Computed properties of Bi3Sb5O4S8 (Imm2)

Bi3Sb5O4S8 was built from Bi2OS2 (P4/nmm) by replacing 62.5% of the Bi by Sb in an ordered pattern.

Method
We optimised the atoms and lattice with plane-wave r2SCAN+D3(BJ) in VASP, keeping the symmetry. We then ran the hybrid HSE06+D3(BJ) (VASP) on the result.

Computing times, on virtual CPUs of a shared Intel Xeon server
Method | k-points | One run
r2SCAN+D3(BJ) (VASP) | 4×4×4 | 3.1 min on 6 CPUs
r2SCAN+D4 (VASP) | 4×4×4 | 9.9 min on 2 CPUs
HSE06+D3(BJ) (VASP) | 2×2×2 | 5 min on 16 CPUs
HSE12 (VASP) | 2×2×2 | 4.1 min on 16 CPUs
One run is the wall time to compute the 20-atom cell from scratch, at fixed geometry with those k-points, plus any analysis of its bands, orbitals and charges, which differs between methods.

Spin-orbit coupling is left out of the properties listed below, though the crystal holds Bi and Sb. The formation energy's elemental references include the S8 molecule. Optical values are for the mean permittivity over polarisations, from direct transitions, broadened by 0.1 eV or more, and lack excitons, local fields and phonons. They have a k-mesh of their own (6×6×6), which can leave them a few per cent off. For HSE06+D3(BJ) they come from the transitions of r2SCAN+D3(BJ), all moved by the difference between the direct gaps, which can jump by a few tenths of an eV where that gap changes its k-point or its bands. The onset of absorption is not the band gap. In tests on known crystals, it was typically 23% too low in PBEsol and 8% too low in r2SCAN, but 9% too high with the hybrid HSE06.

Properties
Property | r2SCAN+D3(BJ) | HSE06+D3(BJ)
Band gap (eV) | 0.26 | 0.57
Formation energy (eV/atom) | −0.747 | n/a
Volume per atom (Å³) | 20.42 | n/a
Onset of strong absorption (10 per μm), in eV | 1.00 | 1.22

The r2SCAN+D3(BJ) gap is so narrow that the bands may be crossed or inverted.

Stability
At 0 K, the machine-learned potential MACE-MPA-0+D3(BJ) finds it unstable, with imaginary vibration at the zone centre (down to 92i cm⁻¹). Its r2SCAN+D3(BJ) energy of mixing from Bi2OS2 and Sb2OS2 in the P4/nmm structure is −14 meV/atom.

Structure
data_Bi3Sb5O4S8
_symmetry_space_group_name_H-M 'Imm2'
_symmetry_Int_Tables_number 44
_cell_length_a 5.48
_cell_length_b 5.49
_cell_length_c 27.156
_cell_angle_alpha 90
_cell_angle_beta 90
_cell_angle_gamma 90
loop_
_atom_site_label
_atom_site_fract_x
_atom_site_fract_y
_atom_site_fract_z
O1 0.251 0.2385 0.2496
S1 0 0 0.0564
S2 0 0 0.5599
S3 0.5 0 0.445
S4 0 0.5 0.4386
S5 0 0 0.8445
S6 0 0 0.344
S7 0 0.5 0.1556
S8 0.5 0 0.1535
Sb1 0 0 0.2094
Bi1 0 0 0.6995
Sb2 0.5 0 0.2909
Bi2 0 0.5 0.3013
Sb3 0 0 0.9333
Bi3 0 0 0.4365
Sb4 0 0.5 0.0672
Sb5 0.5 0 0.0659